Relaxed structures: HAlO2

The crystal structure of HAlO2 was changed from Pnma to Pnnm, Pmn21, Cmc21 or P21/m. The composition was held, and the atoms and the lattice relaxed within each structure's symmetry.

HAlO2 (Cmc21), relaxed in PBE+D3(BJ) (VASP):
{"group": "Cmc2_1", "cell": {"a": 2.875, "b": 11.914, "c": 3.721}, "sites": [["Al", "4a", 0, 0.3199, 0.2506], ["H", "4a", 0, 0.0178, 0.5563], ["O", "4a", 0, 0.0761, 0.7544], ["O", "4a", 0, 0.2917, 0.75]]}
